Relaxed structures: Ba2SiO4

In Ba2SiO4, every Si atom was replaced by Ge or Sn. Each began in the structure of Ba2SiO4, and the atoms and the lattice relaxed within its symmetry.

Ba2GeO4 (Pnma), unstable to distortion according to a learned potential, relaxed in PBEsol:
{"group": "Pnma", "cell": {"a": 7.537, "b": 5.882, "c": 10.472}, "sites": [["Ba", "4c", 0.0055, 0.75, 0.6973], ["Ba", "4c", 0.1534, 0.25, 0.9261], ["Ge", "4c", 0.2201, 0.25, 0.5773], ["O", "4c", 0.0129, 0.75, 0.4215], ["O", "4c", 0.1873, 0.75, 0.9203], ["O", "8d", 0.1923, 0.5034, 0.1495]]}

Ba2GeO4 (Pnma), held on the lattice of Ba2SiO4, relaxed in PBEsol:
{"group": "Pnma", "cell": {"a": 7.458, "b": 5.751, "c": 10.196}, "sites": [["Ba", "4c", 0.01, 0.75, 0.6939], ["Ba", "4c", 0.1496, 0.25, 0.9183], ["Ge", "4c", 0.2219, 0.25, 0.5777], ["O", "4c", 0.0126, 0.75, 0.4149], ["O", "4c", 0.1874, 0.75, 0.917], ["O", "8d", 0.1866, 0.5007, 0.1504]]}
